Tetragonal Sr5Co2RuO10 from first principles

The starting structure is that of Sr5Ni2BiO10 (I4/mmm), with Ni replaced by Co, and Bi replaced by Ru.

VASP relaxed the atoms and the lattice in PBE+U, with PBE PAW potentials (O, Co, Sr_sv, Ru_pv), a 520 eV cutoff, Gaussian smearing of 0.05 eV, U = 3.32 eV on Co d and 4×4×4 k-points along the computed cell's own vectors. r2SCAN was run once at that geometry, with no U, from the same starting spins. The spins are collinear and spin–orbit coupling is left out, so no moment has an orbital part. An atom's moment is the part within a sphere round it, so the atoms' moments needn't add up to the cell's. In a test, such moments on V to Ni lay typically 0.2 to 0.4 μB from measured ordered moments. In a test, a search of spin orders like the one below ended with antiparallel spins for three in four known antiferromagnets, and with parallel ones for seven in eight ferromagnets.

Computing times, on virtual CPUs of a shared server
Method | k-points | Work | Runs | Total CPU time
PBE+U (VASP) | 4×4×4 | 1 cell of 18 atoms, relaxed | 18 | 11 h
r2SCAN (VASP) | 4×4×4 | 1 cell of 18 atoms, fixed geometry | 1 | 30 min
A total includes any relaxation, mostly from another method's geometry, and further runs for band edges, spin states, other properties or references, whose cells and meshes can differ.

A machine-learned potential finds that the relaxed structure, once disturbed, distorts and gains about 89 meV per atom or more. In a metal, r2SCAN tends to overstate moments. The PBE+U formation energy is against the pure elements, each relaxed by the same method but with no U on Co. It includes the fitted corrections of Wang et al. (2021) that the Materials Project uses: −0.687 eV for each O and −1.638 eV for each Co. In a test on known compounds, such values lay typically 0.05 eV per atom from measured enthalpies, and over 0.18 in one case of ten. It doesn't show whether the crystal is stable against other compounds.

Net spin moment of the 18-atom cell: PBE+U gives 2.69 μB, r2SCAN gives 2.98 μB
Formation energy: PBE+U gives −2.245 eV/atom
Volume: PBE+U gives 13.96 Å³ per atom

In PBE+U the state given has antiparallel spins that don't cancel, and no gap or one of under 0.1 eV. Its spins started with sizes of 4 μB on Co and 2 μB on Ru. The crystal was first relaxed from a start with parallel spins, and two other patterns of signs were then tried at that geometry. The lower lay 6 meV per atom of Co or Ru below the first state, so it was relaxed in its turn and is the one given. The first had parallel spins, with a net moment of 8.44 μB for this cell. So small a difference leaves the true order open. The relaxation kept the symmetry of the atoms and their starting spins. Any distortions of under 0.02 Å were then averaged out.

The crystal is tetragonal (I4/mmm). Its 18-atom cell in extended XYZ format, in Å:
18
Lattice="0 -5.218 0 -5.218 0 0 2.609 -2.609 -9.2278" pbc="T T T"
O 1.304 -3.913 -4.614
O -1.304 -1.304 -4.614
O -1.304 -3.913 -4.614
O 1.304 -1.304 -4.614
O 0 -5.218 -2.404
O -2.609 -2.609 -6.824
O -2.609 -2.609 -1.908
O 0 -5.218 -7.32
O -2.609 0 0
O 0 -2.609 0
Co -2.609 -2.609 -4.808
Co 0 -5.218 -4.42
Sr 0 0 0
Sr 0 -2.609 -2.64
Sr -2.609 -5.218 -2.64
Sr -2.609 -5.218 -6.588
Sr 0 -2.609 -6.588
Ru -2.609 -2.609 0

Spin moments in μB, in the same order of atoms:
PBE+U: 0.12 0.12 0.12 0.12 0.07 0.07 −0.20 −0.20 −0.01 −0.01 2.33 2.33 0.01 0.00 0.00 0.00 0.00 −2.09
r2SCAN: 0.18 0.18 0.18 0.18 0.14 0.14 −0.20 −0.20 0.04 0.04 2.27 2.27 0.01 0.00 0.00 0.00 0.00 −2.22